In8P3As5 (R3m)

The starting structure is that of InAs (F-43m), with 3/8 of the As replaced by P in one ordered arrangement.

How was it computed?
PBEsol: plane-wave DFT (VASP), gave the structure
PET-MAD-S 1.6+D3(BJ): machine-learned potential, relaxed for itself

Computing times, on virtual CPUs of a shared server
Method | k-points | One run
PBEsol (VASP) | 6×6×6 | 2.7 min on 8 CPUs
PET-MAD-S 1.6+D3(BJ) | n/a | under 1 s on 1 CPU
One run is the wall time to compute the 16-atom cell from scratch, at fixed geometry with those k-points, plus any analysis of its bands, orbitals and charges, which differs between methods.

The formation energy's elemental references include orthorhombic P.

Where are the atoms?
The crystal is trigonal (R3m). Its primitive cell in extended XYZ format, in Å:
16
Lattice="4.2524 0 0 -2.1262 -3.6827 0 0 2.4551 -27.7492" pbc="T T T"
P 0 0 -20.707
P 2.126 -1.228 -17.356
P 0 0 -10.469
As 2.126 -1.228 -27.706
As 2.126 1.228 -24.166
As 2.126 1.228 -13.927
As 2.126 -1.228 -7.038
As 0 -2.455 -3.498
In 2.126 1.228 -26.797
In 0 0 -23.256
In 2.126 -1.228 -19.91
In 2.126 1.228 -16.561
In 0 0 -13.02
In 2.126 -1.228 -9.674
In 0 -2.455 -6.131
In 0 0 -2.589

What is known of its stability?
At 0 K, PET-MAD-S 1.6+D3(BJ) finds no imaginary vibration in a supercell of 64 atoms.

What does the calculation predict?
Method | Formation energy (eV/atom) | Volume per atom (Å³) | Bulk modulus (GPa)
PBEsol | −0.189 | 27.16 | n/a
PET-MAD-S 1.6+D3(BJ) | −0.360 | 26.97 | 61

It has no band gap in PBEsol. Local-orbital RPBE in the program SIESTA disagrees on the volume per atom, giving 29.73 Å³. mBJ in the program VASP has no result, as it failed a test of convergence.